Relaxed structures: Ni3Cu3Al2

Biaxial strain was applied to Ni3Cu3Al2 in the (110) plane. Positive strain is tensile. The atoms and the rest of the lattice relaxed, so that the only stress is the imposed one.

Ni3Cu3Al2 (P-4m2), -0.5% biaxial strain in the (110) plane, relaxed in PBEsol:
{"group": "C222", "cell": {"a": 5.141, "b": 5.188, "c": 6.784}, "sites": [["Al", "4k", 0.25, 0.25, 0.7427], ["Cu", "2b", 0, 0.5, 0], ["Cu", "4k", 0.25, 0.25, 0.2525], ["Ni", "2a", 0, 0, 0], ["Ni", "2c", 0, 0.5, 0.5], ["Ni", "2d", 0, 0, 0.5]]}

Ni3Cu3Al2 (P-4m2), -1% biaxial strain in the (110) plane, relaxed in PBEsol:
{"group": "C222", "cell": {"a": 5.115, "b": 5.21, "c": 6.75}, "sites": [["Al", "4k", 0.25, 0.25, 0.7428], ["Cu", "2b", 0, 0.5, 0], ["Cu", "4k", 0.25, 0.25, 0.2523], ["Ni", "2a", 0, 0, 0], ["Ni", "2c", 0, 0.5, 0.5], ["Ni", "2d", 0, 0, 0.5]]}

Ni3Cu3Al2 (P-4m2), -1.5% biaxial strain in the (110) plane, relaxed in PBEsol:
{"group": "C222", "cell": {"a": 5.089, "b": 5.235, "c": 6.716}, "sites": [["Al", "4k", 0.25, 0.25, 0.7429], ["Cu", "2b", 0, 0.5, 0], ["Cu", "4k", 0.25, 0.25, 0.2522], ["Ni", "2a", 0, 0, 0], ["Ni", "2c", 0, 0.5, 0.5], ["Ni", "2d", 0, 0, 0.5]]}

Ni3Cu3Al2 (P-4m2), -1.5% biaxial strain in the (110) plane, other dimensions held, relaxed in PBEsol:
{"group": "C222", "cell": {"a": 5.089, "b": 5.166, "c": 6.716}, "sites": [["Al", "4k", 0.25, 0.25, 0.7431], ["Cu", "2b", 0, 0.5, 0], ["Cu", "4k", 0.25, 0.25, 0.2522], ["Ni", "2a", 0, 0, 0], ["Ni", "2c", 0, 0.5, 0.5], ["Ni", "2d", 0, 0, 0.5]]}
